Relaxed structures: Ti4V3C3N4

The amount of Sn in Ti4V3C3N4 was varied, by putting it in place of one Ti atom (site 1 of 4) in cells of 42 and 14 atoms. In each cell the atoms and the lattice relaxed.

Ti4V3C3N4 (R3m), relaxed in r2SCAN+SOC:
{"group": "R3m", "cell": {"a": 2.978, "c": 51.019}, "sites": [["C", "3a", 0, 0, 0.0717], ["C", "3a", 0, 0, 0.2147], ["C", "3a", 0, 0, 0.3549], ["N", "3a", 0, 0, 0.4993], ["N", "3a", 0, 0, 0.642], ["N", "3a", 0, 0, 0.7869], ["N", "3a", 0, 0, 0.9301], ["Ti", "3a", 0, 0, 0.429], ["Ti", "3a", 0, 0, 0.5725], ["Ti", "3a", 0, 0, 0.7132], ["Ti", "3a", 0, 0, 0.8569], ["V", "3a", 0, 0, 0.1433], ["V", "3a", 0, 0, 0.2864], ["V", "3a", 0, 0, 0.9993]]}

Ti4V3C3N4 (R3m), relaxed in HSE06:
{"group": "R3m", "cell": {"a": 2.96, "c": 50.579}, "sites": [["C", "3a", 0, 0, 0.0717], ["C", "3a", 0, 0, 0.2147], ["C", "3a", 0, 0, 0.3548], ["N", "3a", 0, 0, 0.4994], ["N", "3a", 0, 0, 0.6422], ["N", "3a", 0, 0, 0.7868], ["N", "3a", 0, 0, 0.9301], ["Ti", "3a", 0, 0, 0.429], ["Ti", "3a", 0, 0, 0.5728], ["Ti", "3a", 0, 0, 0.713], ["Ti", "3a", 0, 0, 0.8567], ["V", "3a", 0, 0, 0.1434], ["V", "3a", 0, 0, 0.2864], ["V", "3a", 0, 0, 0.9991]]}

Sn substituting for Ti (site 1 of 4) in Ti4V3C3N4 (R3m), 8.33% Sn, relaxed in r2SCAN:
42
Lattice="-4.4942 -2.5947 0.0012 4.4942 -2.5948 -0.0006 1.4947 0.863 17.0772" pbc="T T T"
V -1.514 -2.615 0.113
V 1.472 -2.599 0.112
V -4.473 -2.583 0.158
N 0.001 -3.396 1.312
N -1.542 -0.89 1.328
N 1.554 -0.896 1.312
V -3.153 -1.82 2.366
V 3.165 -1.811 2.365
V 0.014 -1.543 2.366
N -1.501 -2.596 3.593
N 1.495 -2.597 3.592
N -0.001 0 3.654
Ti -0.003 -3.454 4.838
Ti -1.508 -0.87 4.841
Ti 1.501 -0.87 4.838
C -2.997 -1.73 6.083
C -0.003 -1.733 6.082
C 2.992 -1.731 6.082
Ti -1.5 -2.596 7.318
Ti 1.496 -2.596 7.317
Ti -0.002 -0.001 7.333
N -0.002 -3.462 8.561
N -1.499 -0.865 8.561
N 1.495 -0.866 8.56
V -2.983 -1.722 9.737
V -0.003 -1.748 9.737
V 2.979 -1.723 9.736
N -1.5 -2.596 10.888
N 1.496 -2.596 10.887
N -0.002 -0.001 10.869
Ti -0.002 -3.454 12.101
Ti -1.506 -0.869 12.1
Ti 1.502 -0.87 12.101
C -0.003 -1.793 13.354
C -2.944 -1.7 13.353
C 2.94 -1.701 13.353
Sn 0.003 0.001 14.642
Ti -1.503 -2.594 14.693
Ti 1.496 -2.599 14.692
C -0.014 -3.425 16.033
C -1.523 -0.88 16.029
C 1.521 -0.895 16.032

Sn substituting for Ti (site 1 of 4) in Ti4V3C3N4 (R3m), 8.33% Sn, relaxed in r2SCAN+SOC:
42
Lattice="-4.4941 -2.5947 0.0011 4.4942 -2.5948 -0.0006 1.4949 0.8631 17.0779" pbc="T T T"
V -1.515 -2.616 0.113
V 1.471 -2.599 0.112
V -4.473 -2.583 0.158
N 0 -3.397 1.312
N -1.541 -0.89 1.328
N 1.553 -0.896 1.312
V -3.152 -1.82 2.367
V 3.164 -1.81 2.366
V 0.014 -1.544 2.367
N -1.501 -2.596 3.592
N 1.495 -2.597 3.592
N -0.001 0 3.655
Ti -0.003 -3.454 4.839
Ti -1.508 -0.87 4.841
Ti 1.501 -0.87 4.838
C -2.997 -1.73 6.083
C -0.003 -1.733 6.082
C 2.992 -1.731 6.082
Ti -1.5 -2.596 7.318
Ti 1.496 -2.596 7.317
Ti -0.002 -0.001 7.332
N -0.002 -3.462 8.561
N -1.499 -0.865 8.561
N 1.495 -0.866 8.56
V -2.983 -1.722 9.738
V -0.003 -1.748 9.738
V 2.979 -1.723 9.737
N -1.5 -2.596 10.888
N 1.496 -2.596 10.888
N -0.001 -0.001 10.869
Ti -0.002 -3.453 12.102
Ti -1.505 -0.869 12.101
Ti 1.502 -0.87 12.102
C -0.002 -1.792 13.354
C -2.944 -1.7 13.354
C 2.941 -1.701 13.354
Sn 0.003 0.002 14.642
Ti -1.503 -2.594 14.694
Ti 1.496 -2.599 14.693
C -0.014 -3.425 16.033
C -1.523 -0.879 16.03
C 1.521 -0.894 16.033

Sn substituting for Ti (site 1 of 4) in Ti4V3C3N4 (R3m), 8.33% Sn, relaxed in HSE06:
42
Lattice="-4.458 -2.5738 -0.0049 4.4657 -2.5872 0.0025 1.5 0.8661 17.0306" pbc="T T T"
V -1.593 -2.727 0.083
V 1.307 -2.603 0.086
V -4.338 -2.504 0.122
N -0.051 -3.398 1.318
N -1.527 -0.882 1.295
N 1.497 -0.932 1.32
V 3.184 -1.889 2.415
V -3.157 -1.822 2.382
V -0.036 -1.459 2.412
N -1.471 -2.566 3.601
N 1.508 -2.578 3.604
N 0.028 0.016 3.717
Ti 0.029 -3.427 4.83
Ti -1.457 -0.841 4.838
Ti 1.512 -0.848 4.832
C -2.951 -1.704 6.077
C 0.024 -1.712 6.084
C 2.995 -1.711 6.086
Ti -1.462 -2.568 7.317
Ti 1.51 -2.57 7.319
Ti 0.019 0.011 7.347
N 0.026 -3.43 8.529
N -1.468 -0.848 8.531
N 1.508 -0.85 8.532
V -2.945 -1.7 9.699
V 0.022 -1.727 9.703
V 2.981 -1.705 9.705
N 0.017 0.01 10.838
N -1.47 -2.57 10.854
N 1.505 -2.575 10.856
Ti 0.018 -3.428 12.044
Ti 1.506 -0.858 12.046
Ti -1.472 -0.85 12.031
C 0.018 -1.775 13.291
C -2.903 -1.676 13.296
C 2.938 -1.685 13.293
Ti -1.472 -2.563 14.605
Ti 1.51 -2.581 14.608
Sn 0.02 0.011 14.609
C -1.497 -0.864 15.94
C -0.01 -3.39 15.964
C 1.524 -0.901 15.967

Sn substituting for Ti (site 1 of 4) in Ti4V3C3N4 (R3m), 25% Sn, relaxed in r2SCAN:
14
Lattice="1.513 2.6205 0 -1.513 2.6205 0 0 -1.747 17.2447" pbc="T T T"
V 0 0 0.308
N 0 1.747 1.385
V 0 3.494 2.424
N 0 0 3.668
Ti 0 1.747 4.914
C 0 3.494 6.136
Ti 0 0 7.365
N 0 1.747 8.608
V 0 3.494 9.797
N 0 0 10.918
Ti 0 1.747 12.094
C 0 3.494 13.385
Sn 0 0 14.8
C 0 1.747 16.29

Sn substituting for Ti (site 1 of 4) in Ti4V3C3N4 (R3m), 25% Sn, relaxed in PBEsol:
14
Lattice="1.5023 2.6021 0 -1.5023 2.6021 0 0 -1.7348 17.1767" pbc="T T T"
V 0 0 0.327
N 0 1.735 1.395
V 0 3.47 2.436
N 0 0 3.66
Ti 0 1.735 4.899
C 0 3.47 6.113
Ti 0 0 7.335
N 0 1.735 8.569
V 0 3.47 9.747
N 0 0 10.853
Ti 0 1.735 12.021
C 0 3.47 13.309
Sn 0 0 14.733
C 0 1.735 16.25

Sn substituting for Ti (site 1 of 4) in Ti4V3C3N4 (R3m), 25% Sn, relaxed in r2SCAN+SOC:
14
Lattice="1.513 2.6206 0 -1.513 2.6206 0 0 -1.7471 17.2445" pbc="T T T"
V 0 0 0.308
N 0 1.747 1.385
V 0 3.494 2.424
N 0 0 3.668
Ti 0 1.747 4.914
C 0 3.494 6.136
Ti 0 0 7.365
N 0 1.747 8.608
V 0 3.494 9.797
N 0 0 10.918
Ti 0 1.747 12.093
C 0 3.494 13.385
Sn 0 0 14.799
C 0 1.747 16.29

Sn substituting for Ti (site 1 of 4) in Ti4V3C3N4 (R3m), 25% Sn, relaxed in HSE06:
14
Lattice="1.5038 2.6047 0 -1.5038 2.6047 0 0 -1.7365 17.1119" pbc="T T T"
V 0 0 0.321
N 0 1.736 1.363
V 0 3.473 2.379
N 0 0 3.638
Ti 0 1.736 4.873
C 0 3.473 6.087
Ti 0 0 7.31
N 0 1.736 8.542
V 0 3.473 9.73
N 0 0 10.836
Ti 0 1.736 12.001
C 0 3.473 13.28
Sn 0 0 14.692
C 0 1.736 16.175
